Relaxed structures: Mg4H2O5

A uniaxial stress strained Mg4H2O5 along [1-100]. Positive strain is tensile. Indices refer to the conventional cell of the ordered crystal (P-3m1). The atoms and the rest of the lattice relaxed, so that the only stress is the imposed one.

Mg4H2O5 (P-3m1), +0.5% uniaxial strain along [1-100], relaxed in PBE+D3(BJ) (Quantum ESPRESSO):
{"group": "C2/m", "cell": {"a": 5.272, "b": 3.025, "c": 11.915, "beta": 90.04}, "sites": [["H", "4i", 0.1662, 0.5, 0.4766], ["Mg", "4i", 0.0008, 0, 0.6947], ["Mg", "4i", 0.1664, 0.5, 0.1014], ["O", "2a", 0, 0, 0], ["O", "4i", 0.1666, 0.5, 0.3945], ["O", "4i", 0.1671, 0.5, 0.7969]]}

Mg4H2O5 (P-3m1), +1% uniaxial strain along [1-100], relaxed in PBE+D3(BJ) (Quantum ESPRESSO):
{"group": "C2/m", "cell": {"a": 5.298, "b": 3.021, "c": 11.907, "beta": 90.09}, "sites": [["H", "4i", 0.1657, 0.5, 0.4766], ["Mg", "4i", 0.0017, 0, 0.6947], ["Mg", "4i", 0.1662, 0.5, 0.1014], ["O", "2a", 0, 0, 0], ["O", "4i", 0.1665, 0.5, 0.3944], ["O", "4i", 0.1676, 0.5, 0.7969]]}

Mg4H2O5 (P-3m1), +1.5% uniaxial strain along [1-100], relaxed in PBE+D3(BJ) (Quantum ESPRESSO):
{"group": "C2/m", "cell": {"a": 5.324, "b": 3.018, "c": 11.9, "beta": 90.15}, "sites": [["H", "4i", 0.1652, 0.5, 0.4766], ["Mg", "4i", 0.0027, 0, 0.6947], ["Mg", "4i", 0.166, 0.5, 0.1014], ["O", "2a", 0, 0, 0], ["O", "4i", 0.1663, 0.5, 0.3944], ["O", "4i", 0.1681, 0.5, 0.7969]]}

Mg4H2O5 (P-3m1), +1.5% uniaxial strain along [1-100], other dimensions held, relaxed in PBE+D3(BJ) (Quantum ESPRESSO):
{"group": "C2/m", "cell": {"a": 5.324, "b": 3.029, "c": 11.923, "beta": 90.0}, "sites": [["H", "4i", 0.1649, 0.5, 0.4758], ["Mg", "4i", 0.0029, 0, 0.6951], ["Mg", "4i", 0.1659, 0.5, 0.1012], ["O", "2a", 0, 0, 0], ["O", "4i", 0.1653, 0.5, 0.3938], ["O", "4i", 0.1683, 0.5, 0.7972]]}
